Relaxed structures: Pb4CdTe5

In Pb4CdTe5, every Te atom was replaced by S or Se. Each began in the structure of Pb4CdTe5, and the atoms and the lattice relaxed within its symmetry.

Pb4CdTe5 (I4/mmm), unstable to distortion according to a learned potential, relaxed in r2SCAN (VASP):
{"group": "I4/mmm", "cell": {"a": 4.582, "c": 32.049}, "sites": [["Cd", "2a", 0, 0, 0], ["Pb", "4e", 0, 0, 0.199], ["Pb", "4e", 0, 0, 0.4026], ["Te", "2b", 0, 0, 0.5], ["Te", "4e", 0, 0, 0.0938], ["Te", "4e", 0, 0, 0.2995]]}

Pb4CdTe5 (I4/mmm), unstable to distortion according to a learned potential, relaxed in AM05 (Quantum ESPRESSO):
{"group": "I4/mmm", "cell": {"a": 4.528, "c": 31.709}, "sites": [["Cd", "2a", 0, 0, 0], ["Pb", "4e", 0, 0, 0.1986], ["Pb", "4e", 0, 0, 0.402], ["Te", "2b", 0, 0, 0.5], ["Te", "4e", 0, 0, 0.094], ["Te", "4e", 0, 0, 0.2995]]}

Pb4CdTe5 (I4/mmm), unstable to distortion according to a learned potential, relaxed in revTPSS (VASP):
{"group": "I4/mmm", "cell": {"a": 4.548, "c": 31.837}, "sites": [["Cd", "2a", 0, 0, 0], ["Pb", "4e", 0, 0, 0.1983], ["Pb", "4e", 0, 0, 0.4018], ["Te", "2b", 0, 0, 0.5], ["Te", "4e", 0, 0, 0.094], ["Te", "4e", 0, 0, 0.2993]]}

Pb4CdS5 (I4/mmm), unstable to distortion according to a learned potential, relaxed in r2SCAN (VASP):
{"group": "I4/mmm", "cell": {"a": 4.191, "c": 29.305}, "sites": [["Cd", "2a", 0, 0, 0], ["Pb", "4e", 0, 0, 0.2001], ["Pb", "4e", 0, 0, 0.4057], ["S", "2b", 0, 0, 0.5], ["S", "4e", 0, 0, 0.0891], ["S", "4e", 0, 0, 0.2968]]}

Pb4CdSe5 (I4/mmm), unstable to distortion according to a learned potential, relaxed in r2SCAN (VASP):
{"group": "I4/mmm", "cell": {"a": 4.334, "c": 30.255}, "sites": [["Cd", "2a", 0, 0, 0], ["Pb", "4e", 0, 0, 0.1997], ["Pb", "4e", 0, 0, 0.4043], ["Se", "2b", 0, 0, 0.5], ["Se", "4e", 0, 0, 0.0915], ["Se", "4e", 0, 0, 0.2986]]}

Pb4CdSe5 (I4/mmm), unstable to distortion according to a learned potential, relaxed in AM05 (Quantum ESPRESSO):
{"group": "I4/mmm", "cell": {"a": 4.293, "c": 29.967}, "sites": [["Cd", "2a", 0, 0, 0], ["Pb", "4e", 0, 0, 0.1995], ["Pb", "4e", 0, 0, 0.4038], ["Se", "2b", 0, 0, 0.5], ["Se", "4e", 0, 0, 0.092], ["Se", "4e", 0, 0, 0.299]]}

Pb4CdSe5 (I4/mmm), unstable to distortion according to a learned potential, relaxed in revTPSS (VASP):
{"group": "I4/mmm", "cell": {"a": 4.309, "c": 30.088}, "sites": [["Cd", "2a", 0, 0, 0], ["Pb", "4e", 0, 0, 0.199], ["Pb", "4e", 0, 0, 0.4033], ["Se", "2b", 0, 0, 0.5], ["Se", "4e", 0, 0, 0.0924], ["Se", "4e", 0, 0, 0.2989]]}

Pb4CdSe5 (I4/mmm), unstable to distortion according to a learned potential, relaxed in BLYP (SIESTA):
{"group": "I4/mmm", "cell": {"a": 4.483, "c": 31.306}, "sites": [["Cd", "2a", 0, 0, 0], ["Pb", "4e", 0, 0, 0.2001], ["Pb", "4e", 0, 0, 0.4049], ["Se", "2b", 0, 0, 0.5], ["Se", "4e", 0, 0, 0.0912], ["Se", "4e", 0, 0, 0.2988]]}
